Relaxed structures: Cd2STe

Films of Cd2STe with (11-20) faces were cut to different thicknesses. Each has the bulk's composition, and bare surfaces. Indices refer to the conventional cell of the ordered crystal (R3m). On the cubic axes of the simpler crystal in which S and Te aren't told apart, (11-20) is of the type {110}. The in-plane lattice was held at the bulk's, and all atoms relaxed.

The (11-20) surface of Cd2STe (R3m), 4.4 Å film, relaxed in PBE (VASP):
8
Lattice="7.7089 -0.0004 0 -2.5498 7.2441 0 0 0 15.2168" pbc="T T F"
Te 6.242 1.036 6.061
S 1.095 4.667 6.549
Cd 1.442 7.07 7.226
Cd -1.026 3.526 7.285
Cd -2.301 7.148 7.932
Cd 2.717 3.448 7.991
S 2.37 1.045 8.667
Te 4.967 4.658 9.156

The (11-20) surface of Cd2STe (R3m), 4.4 Å film, relaxed in LDA (CP2K):
8
Lattice="7.5229 -0.0005 0 -2.4884 7.0695 0 0 0 15.2168" pbc="T T F"
Te 6.09 1.009 6.077
S 1.069 4.556 6.535
Cd 1.409 6.9 7.249
Cd -1.002 3.44 7.293
Cd -2.246 6.975 7.923
Cd 2.653 3.366 7.967
S 2.313 1.021 8.682
Te 4.846 4.544 9.14

The (11-20) surface of Cd2STe (R3m), 6.7 Å film, relaxed in PBE (VASP):
12
Lattice="7.7089 -0.0004 0 -2.5498 7.2441 0 0 0 17.4336" pbc="T T F"
Te 6.431 0.846 6.161
S 1.245 4.608 6.54
Cd -0.974 3.517 6.846
Cd 1.412 7.075 7.02
Cd 7.618 0.241 8.717
S 2.428 1.018 8.717
Cd 2.273 3.674 8.717
Te 4.973 4.628 8.717
Cd 1.412 7.075 10.414
Cd -0.974 3.517 10.587
S 1.245 4.608 10.894
Te 6.431 0.846 11.272

The (11-20) surface of Cd2STe (R3m), 6.7 Å film, relaxed in LDA (CP2K):
12
Lattice="7.5229 -0.0005 0 -2.4884 7.0695 0 0 0 17.4336" pbc="T T F"
Te 6.28 0.814 6.21
S 1.235 4.495 6.57
Cd -0.94 3.428 6.909
Cd 1.375 6.908 7.084
Cd 7.414 0.242 8.717
S 2.341 1.007 8.717
Cd 2.211 3.585 8.717
Te 4.842 4.523 8.717
Cd 1.375 6.908 10.349
Cd -0.94 3.428 10.525
S 1.235 4.495 10.864
Te 6.28 0.814 11.224

The (11-20) surface of Cd2STe (R3m), 8.9 Å film, relaxed in PBE (VASP):
16
Lattice="7.7089 -0.0004 0 -2.5498 7.2441 0 0 0 19.6504" pbc="T T F"
Te 6.386 0.878 6.008
S 1.243 4.601 6.616
Cd -0.958 3.461 6.98
Cd 1.498 7.06 7.148
Cd 0.037 0.155 8.389
Cd 2.345 3.617 8.674
S 2.468 0.983 8.766
Te 5.039 4.597 8.863
Te 6.314 0.975 10.787
S 1.193 4.605 10.884
Cd 1.07 7.239 10.976
Cd -1.238 3.777 11.261
Cd 2.773 3.438 12.502
Cd -2.233 7.084 12.67
S 2.518 0.979 13.035
Te 5.111 4.5 13.642

The (11-20) surface of Cd2STe (R3m), 8.9 Å film, relaxed in LDA (CP2K):
16
Lattice="7.5229 -0.0005 0 -2.4884 7.0695 0 0 0 19.6504" pbc="T T F"
Te 6.231 0.853 6.076
S 1.227 4.482 6.671
Cd -0.926 3.366 7.082
Cd 1.469 6.886 7.235
Cd 0.026 0.165 8.416
Cd 2.288 3.526 8.706
S 2.398 0.964 8.806
Te 4.908 4.5 8.902
Te 6.152 0.965 10.748
S 1.154 4.499 10.845
Cd 1.043 7.061 10.945
Cd -1.218 3.7 11.235
Cd 2.714 3.352 12.415
Cd -2.171 6.901 12.568
S 2.472 0.947 12.979
Te 4.986 4.388 13.574
